Relaxed structures: CaGa2

In CaGa2, every Ca atom was replaced by Sr or La. Each began in the structure of CaGa2, and the atoms and the lattice relaxed within its symmetry.

CaGa2 (P6/mmm), unstable to distortion according to a learned potential, relaxed in PBEsol (VASP):
{"group": "P6/mmm", "cell": {"a": 4.329, "c": 3.937}, "sites": [["Ca", "1a", 0, 0, 0], ["Ga", "2d", "1/3", "2/3", 0.5]]}

SrGa2 (P6/mmm), held on the lattice of CaGa2, relaxed in PBEsol (VASP):
{"group": "P6/mmm", "cell": {"a": 4.329, "c": 3.938}, "sites": [["Ga", "2d", "1/3", "2/3", 0.5], ["Sr", "1a", 0, 0, 0]]}
